Bi2SbTe3 (P-3m1)

The starting structure is that of BiTe (Fm-3m), with 1/3 of the Bi replaced by Sb in one ordered arrangement.

Method
LDA: plane-wave DFT (VASP), gave the structure
PET-OMat-S: machine-learned potential, relaxed for itself

Computing times, on virtual CPUs of a shared server
Method | k-points | One run
LDA (VASP) | 9×9×4 | 2.2 min on 1 CPU
rSCAN (VASP) | 9×9×4 | 4.4 min on 1 CPU
PET-OMat-S | n/a | under 1 s on 1 CPU
One run is the wall time to compute the 6-atom cell from scratch, at fixed geometry with those k-points, plus any analysis of its bands, orbitals and charges, which differs between methods.

A machine-learned potential finds that this structure, once disturbed, distorts and gains at least 13 meV per atom. The density of states is a broadened average over interpolated bands, and can be 20% or more from the value at the Fermi level itself.

Structure
The crystal is trigonal (P-3m1). Its primitive cell in extended XYZ format, in Å:
6
Lattice="4.7164 0 0 -2.3582 4.0845 0 0 0 9.575" pbc="T T T"
Sb 0 0 4.788
Te 0 0 0
Te 2.358 1.362 3.253
Te 0 2.723 6.322
Bi 2.358 1.362 7.926
Bi 0 2.723 1.649

Stability
At 0 K, PET-OMat-S finds it unstable, with imaginary vibration in a supercell of 24 atoms (down to 36i cm⁻¹).

Properties
Property | Method and value
Formation energy (eV/atom) | LDA gives −0.053, PET-OMat-S gives −0.035
Volume per atom (Å³) | LDA gives 30.74, PET-OMat-S gives 31.98
Bulk modulus (GPa) | PET-OMat-S gives 46
Density of states at E_F (states/eV per atom) | LDA gives 0.55

It has no band gap in LDA, and the states at the Fermi level are mainly Bi p, Te p and Sb p. Local-orbital PBE+D3 in the program CP2K has no result, as it relaxes the parent to another structure.